Crystal record: Li4Ba4Bi3Sb (I4mm)

This crystal was modelled from LiBaBi (P4/nmm) by replacing 25% of the Bi by Sb in an ordered pattern.

Method
We optimised the atoms and lattice with plane-wave HSE06 in VASP, keeping the symmetry. For comparison we relaxed it with r2SCAN (VASP), the machine-learned potential SevenNet-0 and PBEsol (VASP).

Computing times, on virtual CPUs of a shared Intel Xeon server
Method | k-points | One run
HSE06 (VASP) | 2×2×2 | 5.3 min on 6 CPUs
PBEsol (VASP) | 4×4×4 | 5.3 min on 2 CPUs
r2SCAN (VASP) | 4×4×4 | 4.5 min on 4 CPUs
TPSSh (VASP) | 2×2×2 | 2.5 min on 12 CPUs
SevenNet-0 | n/a | under 1 s on 1 CPU
One run is the wall time to compute the 12-atom cell from scratch, at fixed geometry with those k-points, plus any analysis of its bands, orbitals and charges, which differs between methods. Semilocal runs correct the energies, forces and stresses of HSE06 (VASP) for a coarse k-mesh, and a single run's time leaves them out.

Spin-orbit coupling is left out of the properties listed below, though the crystal holds Bi and Sb. The HSE06 k-mesh is coarse, which can put its gap about 0.05 eV off.

Structure
{"space_group": "I4mm (No. 107)", "abc_angstrom": [7.08, 7.08, 15.362], "angles": [90, 90, 90], "sites": [["Li", "8c", 0.2471, 0.2471, 0.2492], ["Ba", "2a", 0, 0, 0.907], ["Ba", "2a", 0, 0, 0.406], ["Ba", "4b", 0, 0.5, 0.0944], ["Sb", "2a", 0, 0, 0.1457], ["Bi", "2a", 0, 0, 0.6447], ["Bi", "4b", 0, 0.5, 0.3554]]}

Properties
Property | Method and value
Band gap (eV) | HSE06 gives 0.70, r2SCAN gives 0.54, PBEsol gives 0.11
Formation energy (eV/atom) | HSE06 gives −1.027, r2SCAN gives −1.068, SevenNet-0 gives −0.911, PBEsol gives −0.908
Volume per atom (Å³) | HSE06 gives 32.08, r2SCAN gives 32.33, SevenNet-0 gives 32.11, PBEsol gives 31.02
Bulk modulus (GPa) | SevenNet-0 gives 31
Harmonic-mean hole mass (m_e) | r2SCAN gives 0.21

In HSE06 the gap is nearly direct in this ordered cell; the valence edge is mainly Bi p and Sb p; the conduction edge is mainly Ba d.

Stability
At 0 K, SevenNet-0 finds no imaginary vibration in a supercell of 48 atoms.